Computed properties of CaSn3Zn2O6 (Cmm2)

CaSn3Zn2O6 was built from MgSn3Zn2O6 (Cmm2; itself made from SnO by substitution) by replacing Mg by Ca.

We optimised the atoms and lattice with plane-wave r2SCAN+D3(BJ) in VASP, keeping the symmetry. We then ran the hybrid HSE06+D3(BJ) (VASP) on the result. For comparison we relaxed it with rev-vdW-DF2 (VASP).

Computing times, on virtual CPUs of a shared Intel Xeon server
Method | k-points | One run
r2SCAN+D3(BJ) (VASP) | 6×6×7 | not given
r2SCAN+D3(BJ) (GPAW) | 6×6×7 | 27 min on 8 CPUs
rev-vdW-DF2 (VASP) | 6×6×7 | not given
HSE06+D3(BJ) (VASP) | 3×3×4 | not given
One run is the wall time to compute the 12-atom cell from scratch, at fixed geometry with those k-points, plus any analysis of its bands, orbitals and charges, which differs between methods.

A machine-learned potential finds that this structure, once disturbed, distorts and gains at least 88 meV per atom.

Property | r2SCAN+D3(BJ) | HSE06+D3(BJ) | rev-vdW-DF2
Band gap (eV) | 0.80 | 1.19 | 0.72
Formation energy (eV/atom) | −1.572 | n/a | −1.553
Volume per atom (Å³) | 17.16 | n/a | 17.63
Harmonic-mean electron mass (m_e) | 0.733 | n/a | 0.810
Harmonic-mean hole mass (m_e) | 0.63 | n/a | 0.73

In r2SCAN+D3(BJ) the gap is indirect; the valence edge is mainly Sn s, O p and Sn p.

{"space_group": "Cmm2 (No. 35)", "abc_angstrom": [5.466, 16.496, 4.569], "angles": [90, 90, 90], "sites": [["O", "8f", 0.2437, 0.0852, 0.9747], ["O", "4c", 0.25, 0.25, 0.9809], ["Ca", "2b", 0, 0.5, 0.2177], ["Zn", "4e", 0, 0.3328, 0.8717], ["Sn", "4e", 0, 0.167, 0.2136], ["Sn", "2a", 0, 0, 0.7514]]}

Ca has 4 O at 2.27 Å; Zn has 4 O at 2.00 Å; Sn has 4 O at 2.19 to 2.21 Å.